Computed properties of Fe4NiPt5Cu2 (I4/mmm)

This crystal was derived from Fe2Ni3Cu (P4/mmm) by replacing 83.3% of the Ni by Pt in an ordered pattern.

Method
The geometry is from PBEsol (VASP, 500 eV cutoff) under symmetry constraints. Single-point runs followed with r2SCAN (VASP) and GAM (VASP). Values from the machine-learned potential SevenNet-0 follow a separate relaxation.

Computing times, on virtual CPUs of a shared Intel Xeon server
Method | k-points | One run
PBEsol (VASP) | 9×9×9 | not given
GAM (VASP) | 9×9×9 | not given
r2SCAN (VASP) | 9×9×9 | not given
SevenNet-0 | n/a | under 1 s on 1 CPU
PBEsol+DMFT (w2dynamics) | 10×10×10 | 19 min on 16 CPUs
One run is the wall time to compute the 12-atom cell from scratch, at fixed geometry with those k-points, plus any analysis of its bands, orbitals and charges, which differs between methods. DMFT's k-points and times are for primitive cells, which can have fewer atoms, and one run covers its bands and all the iterations of its loop.

GAM is a nonseparable gradient functional of the Minnesota family, made for molecules, including those with transition metals. The density of states is a broadened average over interpolated bands, and can be 20% or more from the value at the Fermi level itself. Bulk Fe4NiPt5Cu2 was computed with parallel spins. At its relaxed geometry under PBEsol, one antiparallel start ends about 60 meV per magnetic atom higher, and no other order was tried.

Structure
Tetragonal, I4/mmm (No. 139), with a = 3.784 Å, c = 21.727 Å
Fe 8g (0, 1/2, 0.0811)
Pt 2b (0, 0, 1/2), 4e (0, 0, 0.3355), 4e (0, 0, 0.1642)
Ni 2a (0, 0, 0)
Cu 4d (0, 1/2, 1/4)

Properties
Property | Method and value
Formation energy (eV/atom) | PBEsol gives −0.165, SevenNet-0 gives −0.127
Spin moment per atom (μB) | PBEsol gives 1.10, r2SCAN gives 1.20, GAM gives 1.20
Volume per atom (Å³) | PBEsol gives 12.96, SevenNet-0 gives 13.34
Bulk modulus (GPa) | SevenNet-0 gives 188
Density of states within 0.4 eV of E_F (states/eV per atom) | PBEsol gives 0.78, r2SCAN gives 0.60, GAM gives 0.68

It has no band gap in PBEsol, and the states at the Fermi level are mainly Fe d and Pt d. Dynamical mean-field theory (PBEsol+DMFT in w2dynamics; U = 6.6 eV and J = 0.82 eV on Fe d; U = 8.5 eV and J = 0.93 eV on Ni d) describes the paramagnet at 600 K. Such results depend on U and J. The paramagnet is a bad metal, in which d electrons of Fe scatter too strongly to form quasiparticles, so it has no mass enhancement. It has unscreened d moments of up to 2.5 μB.

Stability
At 0 K, SevenNet-0 finds no imaginary vibration in a supercell of 48 atoms. Its PBEsol energy of mixing from Fe2Ni3Cu and Fe2Pt3Cu in the P4/mmm structure is +5 meV/atom.